FePtAuCu (I-4m2)

This crystal was derived from FePtPdCu (I-4m2) by replacing Pd by Au.

PBEsol: plane-wave DFT (VASP), gave the structure
MACE-MPA-0: machine-learned potential, relaxed for itself

Computing times, on virtual CPUs of a shared Intel Xeon server
Method | k-points | One run
PBEsol (VASP) | 13×13×13 | not given
MS2 (GPAW) | 13×13×13 | 7.4 min on 8 CPUs
MACE-MPA-0 | n/a | under 1 s on 1 CPU
PBEsol+DMFT (w2dynamics) | 16×16×16 | not given
One run is the wall time to compute the 4-atom cell from scratch, at fixed geometry with those k-points, plus any analysis of its bands, orbitals and charges, which differs between methods. DMFT's k-points and times are for primitive cells, which can have fewer atoms, and one run covers its bands and all the iterations of its loop.

The anisotropy is the energy with the spins across an axis, as a mean over such directions, less that with them along it. Here that axis is the crystal's main axis of symmetry. It is the spin-orbit part alone, with no dipolar or shape energy, for a perfectly ordered crystal at 0 K, from the magnetic force theorem on a finer k-mesh than the one listed (in the first method, 23×23×23). In tests on 17 metals, PBEsol gave the measured sign for 16, but came within a factor of two for only 10. Bulk FePtAuCu was computed with parallel spins. At its relaxed geometry under PBEsol, the lower of two antiparallel starts ends about 45 meV per magnetic atom higher, and no other order was tried.

Formation energy (eV/atom): PBEsol gives −0.045, MACE-MPA-0 gives −0.061
Spin moment per atom (μB): PBEsol gives 0.88
Volume per atom (Å³): PBEsol gives 13.84, MACE-MPA-0 gives 14.47
Magnetocrystalline anisotropy (positive for an easy axis), in meV/atom: PBEsol gives −0.585

It has no band gap in PBEsol, and the states at the Fermi level are mainly Fe d. In GPAW, PBEsol gives a magnetocrystalline anisotropy (positive for an easy axis) of −0.648 meV/atom. VdW-DF2 in the program VASP disagrees on the volume per atom, giving 16.05 Å³. Dynamical mean-field theory (PBEsol+DMFT in w2dynamics; U = 6.6 eV and J = 0.82 eV on Fe d) describes the paramagnet at 600 K. Such results depend on U and J. The paramagnet is a metal whose carriers scatter strongly off the large moments of Fe, so no mass enhancement is given. It has unscreened d moments of up to 2.8 μB.

At 0 K, MACE-MPA-0 finds no imaginary vibration in a supercell of 32 atoms.

The crystal is tetragonal (I-4m2). Its primitive cell in fractional coordinates:
a, b, c = 4.575, 4.575, 4.575 Å; α, β, γ = 129.64°, 129.64°, 73.98°
Fe 0 0 0
Cu 0.5 0.5 0
Au 0.25 0.75 0.5
Pt 0.75 0.25 0.5